Relaxed structures: NbIrCo4

One point defect at a time was put into NbIrCo4: Ir-on-Co antisite; Ir vacancy; C interstitial. The perfect cell has 24 atoms. Its lattice was held, and the atoms relaxed.

NbIrCo4 (F-43m), spin-polarized, relaxed in PBEsol:
{"group": "F-43m", "cell": {"a": 6.594}, "sites": [["Co", "16e", 0.1244, 0.1244, 0.6244], ["Ir", "4c", 0.25, 0.25, 0.25], ["Nb", "4a", 0, 0, 0]]}

A neutral Ir-on-Co antisite in NbIrCo4 (F-43m), 24-atom cell, spin-polarized, relaxed in r2SCAN:
{"group": "R3m", "cell": {"a": 9.439, "c": 11.56}, "sites": [["Co", "9b", 0.0842, 0.1684, 0.5488], ["Co", "9b", 0.167, 0.3341, 0.7076], ["Co", "9b", 0.1693, 0.0846, 0.2036], ["Co", "18c", 0.0833, 0.4166, 0.5401], ["Ir", "3a", 0, 0, 0.3767], ["Ir", "3a", 0, 0, 0.7524], ["Ir", "9b", 0.0061, 0.5031, 0.75], ["Nb", "3a", 0, 0, 0.9993], ["Nb", "9b", 0.0034, 0.5017, 0.0004]]}

A neutral Ir-on-Co antisite in NbIrCo4 (F-43m), 24-atom cell, spin-polarized, relaxed in PBEsol:
{"group": "R3m", "cell": {"a": 9.325, "c": 11.421}, "sites": [["Co", "9b", 0.0831, 0.1663, 0.5478], ["Co", "9b", 0.167, 0.3339, 0.7086], ["Co", "9b", 0.1688, 0.0844, 0.2034], ["Co", "18c", 0.0006, 0.2503, 0.8738], ["Ir", "3a", 0, 0, 0.377], ["Ir", "3a", 0, 0, 0.7512], ["Ir", "9b", 0.0064, 0.5032, 0.75], ["Nb", "3a", 0, 0, 0.9992], ["Nb", "9b", 0.1674, 0.3347, 0.3334]]}

A neutral Ir vacancy in NbIrCo4 (F-43m), 24-atom cell, spin-polarized, relaxed in r2SCAN:
{"group": "P-43m", "cell": {"a": 6.674}, "sites": [["Co", "4e", 0.3753, 0.3753, 0.3753], ["Co", "12i", 0.1253, 0.1253, 0.3748], ["Ir", "3c", 0, 0.5, 0.5], ["Nb", "4e", 0.2524, 0.2524, 0.7476]]}

A neutral Ir vacancy in NbIrCo4 (F-43m), 24-atom cell, spin-polarized, relaxed in PBEsol:
{"group": "P-43m", "cell": {"a": 6.594}, "sites": [["Co", "4e", 0.3745, 0.3745, 0.3745], ["Co", "12i", 0.1256, 0.1256, 0.3745], ["Ir", "3c", 0, 0.5, 0.5], ["Nb", "4e", 0.2508, 0.2508, 0.7492]]}

A neutral C interstitial in NbIrCo4 (F-43m), 24-atom cell, spin-polarized, relaxed in r2SCAN:
25
Lattice="0 -6.6744 0 -6.6744 0 0 0 0 -6.6744" pbc="T T T"
Nb -0.1 -0.033 -6.54
Co -4.217 -5.929 -5.85
Co -0.879 -2.591 -5.85
Co -5.897 -4.29 -5.815
Co -2.518 -0.911 -5.815
Ir -4.928 -1.88 -5.355
Ir -1.709 -5.099 -4.97
Co -4.193 -4.305 -4.185
Co -2.502 -2.614 -4.185
Co -5.869 -5.972 -4.078
Co -0.836 -0.939 -4.078
C -5.468 -1.34 -3.632
Nb -0.03 -3.403 -3.345
Nb -3.405 -0.104 -3.345
Co -4.275 -2.533 -2.565
Co -0.969 -5.839 -2.495
Co -2.602 -4.206 -2.489
Co -6.067 -0.741 -2.097
Ir -5.057 -5.042 -1.648
Ir -1.766 -1.751 -1.648
Co -5.893 -2.653 -0.862
Co -4.155 -0.914 -0.862
Co -2.556 -5.938 -0.823
Co -0.87 -4.252 -0.823
Nb -3.331 -3.477 -0.076

A neutral C interstitial in NbIrCo4 (F-43m), 24-atom cell, spin-polarized, relaxed in PBEsol:
25
Lattice="0 -6.5937 0 -6.5937 0 0 0 0 -6.5937" pbc="T T T"
Nb -0.1 -0.032 -6.431
Co -4.148 -5.862 -5.802
Co -0.863 -2.578 -5.802
Co -5.824 -4.247 -5.718
Co -2.479 -0.901 -5.718
Ir -4.865 -1.86 -5.271
Ir -1.688 -5.037 -4.938
Co -4.135 -4.25 -4.108
Co -2.476 -2.59 -4.108
Co -5.748 -5.94 -4.015
Co -0.786 -0.977 -4.015
C -5.504 -1.221 -3.617
Nb -0.067 -3.39 -3.306
Nb -3.336 -0.065 -3.306
Co -4.312 -2.413 -2.653
Co -0.993 -5.733 -2.57
Co -2.613 -4.113 -2.406
Co -6.026 -0.7 -2.036
Ir -4.981 -4.978 -1.616
Ir -1.748 -1.745 -1.616
Co -2.489 -5.897 -0.82
Co -0.829 -4.237 -0.82
Co -5.773 -2.649 -0.84
Co -4.076 -0.953 -0.84
Nb -3.266 -3.459 -0.047
